Relaxed structures: PtNiSn2

Films of PtNiSn2 with (010) faces were cut to different thicknesses. Each has the bulk's composition, and bare surfaces. Indices refer to the conventional cell of the ordered crystal (Pnnm). On the hexagonal axes of the simpler crystal in which Ni and Pt aren't told apart, (010) is of the type {10-10}. The in-plane lattice was held at the bulk's, and all atoms relaxed.

The (010) surface of PtNiSn2 (Pnnm), 3.5 Å film, relaxed in PBE (VASP):
4
Lattice="4.1495 0 0 0 5.276 0 0 0 15.2908" pbc="T T F"
Sn 2.075 2.712 6.746
Pt 0 1.319 7.645
Ni 0 3.957 7.645
Sn 2.075 5.201 8.545

The (010) surface of PtNiSn2 (Pnnm), 7.1 Å film, relaxed in PBE (VASP):
8
Lattice="4.1495 0 0 0 5.276 0 0 0 18.8399" pbc="T T F"
Sn 2.075 2.76 6.706
Pt 0 1.306 7.723
Ni 0 3.931 7.783
Sn 2.075 5.194 8.738
Sn 0 2.556 10.102
Ni 2.075 1.293 11.057
Pt 2.075 3.944 11.117
Sn 0 0.122 12.134

The (010) surface of PtNiSn2 (Pnnm), 10.6 Å film, relaxed in PBE (VASP):
12
Lattice="4.1495 0 0 0 5.276 0 0 0 22.389" pbc="T T F"
Sn 2.075 2.754 6.636
Pt 0 1.31 7.681
Ni 0 3.959 7.746
Sn 2.075 5.224 8.787
Sn 0 2.567 10.043
Ni 2.075 1.319 11.195
Pt 2.075 3.957 11.195
Sn 0 0.071 12.346
Sn 2.075 2.689 13.602
Ni 0 3.955 14.643
Pt 0 1.328 14.708
Sn 2.075 5.16 15.753

The (010) surface of PtNiSn2 (Pnnm), 14.2 Å film, relaxed in PBE (VASP):
16
Lattice="4.1495 0 0 0 5.276 0 0 0 25.9381" pbc="T T F"
Sn 2.075 2.746 6.716
Pt 0 1.302 7.706
Ni 0 3.949 7.753
Sn 2.075 5.207 8.776
Sn 0 2.564 10.073
Ni 2.075 1.303 11.19
Pt 2.075 3.961 11.196
Sn 0 0.072 12.351
Sn 2.075 2.71 13.587
Pt 0 1.324 14.743
Ni 0 3.941 14.748
Sn 2.075 5.202 15.865
Sn 0 2.569 17.162
Ni 2.075 1.311 18.185
Pt 2.075 3.94 18.232
Sn 0 0.109 19.222
